Relaxed structures: ZrSnS3Se

In ZrSnS3Se, one Sn atom in 6 (site 1 of 2) was replaced by Al, Sb or Pb. All runs used one cell of 36 atoms, in which the atoms and the lattice relaxed.

Al substituting for Sn (site 1 of 2) in ZrSnS3Se (P3m1), 1 in 6, relaxed in r2SCAN+D3(BJ) (VASP):
{"group": "P31m", "cell": {"a": 6.376, "c": 23.488}, "sites": [["Al", "1a", 0, 0, 0.6886], ["S", "1a", 0, 0, 0.376], ["S", "2b", "1/3", "2/3", 0.3761], ["S", "3c", 0, 0.3193, 0.7473], ["S", "3c", 0, 0.3333, 0.9973], ["S", "3c", 0, 0.3333, 0.2499], ["S", "3c", 0, 0.6667, 0.1261], ["S", "3c", 0, 0.6807, 0.6304], ["Se", "1a", 0, 0, 0.8677], ["Se", "2b", "1/3", "2/3", 0.8675], ["Se", "3c", 0, 0.3333, 0.5058], ["Sn", "1a", 0, 0, 0.1879], ["Sn", "2b", "1/3", "2/3", 0.1879], ["Sn", "2b", "1/3", "2/3", 0.6886], ["Zr", "3c", 0, 0.6665, 0.9371], ["Zr", "3c", 0, 0.6667, 0.4361]]}

Al substituting for Sn (site 1 of 2) in ZrSnS3Se (P3m1), 1 in 6, relaxed in rev-vdW-DF2 (VASP):
{"group": "P31m", "cell": {"a": 6.381, "c": 23.377}, "sites": [["Al", "1a", 0, 0, 0.6887], ["S", "1a", 0, 0, 0.3751], ["S", "2b", "1/3", "2/3", 0.3751], ["S", "3c", 0, 0.318, 0.7489], ["S", "3c", 0, 0.3333, 0.9981], ["S", "3c", 0, 0.3333, 0.2515], ["S", "3c", 0, 0.6667, 0.1245], ["S", "3c", 0, 0.6822, 0.629], ["Se", "1a", 0, 0, 0.8667], ["Se", "2b", "1/3", "2/3", 0.8665], ["Se", "3c", 0, 0.3333, 0.5066], ["Sn", "1a", 0, 0, 0.1879], ["Sn", "2b", "1/3", "2/3", 0.1879], ["Sn", "2b", "1/3", "2/3", 0.6886], ["Zr", "3c", 0, 0.6664, 0.9374], ["Zr", "3c", 0, 0.6667, 0.4356]]}

Sb substituting for Sn (site 1 of 2) in ZrSnS3Se (P3m1), 1 in 6, spin-polarized, relaxed in r2SCAN+D3(BJ) (VASP):
{"group": "P31m", "cell": {"a": 6.406, "c": 24.026}, "sites": [["S", "1a", 0, 0, 0.3725], ["S", "2b", "1/3", "2/3", 0.3725], ["S", "3c", 0, 0.3333, 0.2483], ["S", "3c", 0, 0.3334, 0.0009], ["S", "3c", 0, 0.3414, 0.7498], ["S", "3c", 0, 0.6595, 0.6273], ["S", "3c", 0, 0.6667, 0.1279], ["Sb", "1a", 0, 0, 0.6886], ["Se", "1a", 0, 0, 0.8748], ["Se", "2b", "1/3", "2/3", 0.8748], ["Se", "3c", 0, 0.3334, 0.4987], ["Sn", "1a", 0, 0, 0.1881], ["Sn", "2b", "1/3", "2/3", 0.1881], ["Sn", "2b", "1/3", "2/3", 0.6885], ["Zr", "3c", 0, 0.6667, 0.4308], ["Zr", "3c", 0, 0.6668, 0.9426]]}

Sb substituting for Sn (site 1 of 2) in ZrSnS3Se (P3m1), 1 in 6, spin-polarized, relaxed in rev-vdW-DF2 (VASP):
{"group": "P31m", "cell": {"a": 6.415, "c": 23.899}, "sites": [["S", "1a", 0, 0, 0.3717], ["S", "2b", "1/3", "2/3", 0.3717], ["S", "3c", 0, 0.3333, 0.2499], ["S", "3c", 0, 0.3334, 0.0014], ["S", "3c", 0, 0.3418, 0.7517], ["S", "3c", 0, 0.6595, 0.6259], ["S", "3c", 0, 0.6667, 0.1263], ["Sb", "1a", 0, 0, 0.6888], ["Se", "1a", 0, 0, 0.8736], ["Se", "2b", "1/3", "2/3", 0.8736], ["Se", "3c", 0, 0.3334, 0.4996], ["Sn", "1a", 0, 0, 0.188], ["Sn", "2b", "1/3", "2/3", 0.188], ["Sn", "2b", "1/3", "2/3", 0.6887], ["Zr", "3c", 0, 0.6667, 0.4305], ["Zr", "3c", 0, 0.6669, 0.9426]]}

Pb substituting for Sn (site 1 of 2) in ZrSnS3Se (P3m1), 1 in 6, relaxed in r2SCAN+D3(BJ) (VASP):
{"group": "P31m", "cell": {"a": 6.419, "c": 24.014}, "sites": [["Pb", "1a", 0, 0, 0.6881], ["S", "1a", 0, 0, 0.3726], ["S", "2b", "1/3", "2/3", 0.3726], ["S", "3c", 0, 0.3333, 0.0011], ["S", "3c", 0, 0.3333, 0.2484], ["S", "3c", 0, 0.3448, 0.75], ["S", "3c", 0, 0.655, 0.6264], ["S", "3c", 0, 0.6667, 0.128], ["Se", "1a", 0, 0, 0.8751], ["Se", "2b", "1/3", "2/3", 0.8753], ["Se", "3c", 0, 0.3332, 0.4985], ["Sn", "1a", 0, 0, 0.1881], ["Sn", "2b", "1/3", "2/3", 0.1881], ["Sn", "2b", "1/3", "2/3", 0.6882], ["Zr", "3c", 0, 0.6666, 0.4307], ["Zr", "3c", 0, 0.6667, 0.9429]]}

Pb substituting for Sn (site 1 of 2) in ZrSnS3Se (P3m1), 1 in 6, relaxed in rev-vdW-DF2 (VASP):
{"group": "P31m", "cell": {"a": 6.428, "c": 23.864}, "sites": [["Pb", "1a", 0, 0, 0.6879], ["S", "1a", 0, 0, 0.372], ["S", "2b", "1/3", "2/3", 0.372], ["S", "3c", 0, 0.3333, 0.0016], ["S", "3c", 0, 0.3333, 0.25], ["S", "3c", 0, 0.345, 0.7518], ["S", "3c", 0, 0.6542, 0.6248], ["S", "3c", 0, 0.6667, 0.1264], ["Se", "1a", 0, 0, 0.8738], ["Se", "2b", "1/3", "2/3", 0.874], ["Se", "3c", 0, 0.3332, 0.4998], ["Sn", "1a", 0, 0, 0.1881], ["Sn", "2b", "1/3", "2/3", 0.1881], ["Sn", "2b", "1/3", "2/3", 0.6883], ["Zr", "3c", 0, 0.6666, 0.4307], ["Zr", "3c", 0, 0.6668, 0.9428]]}
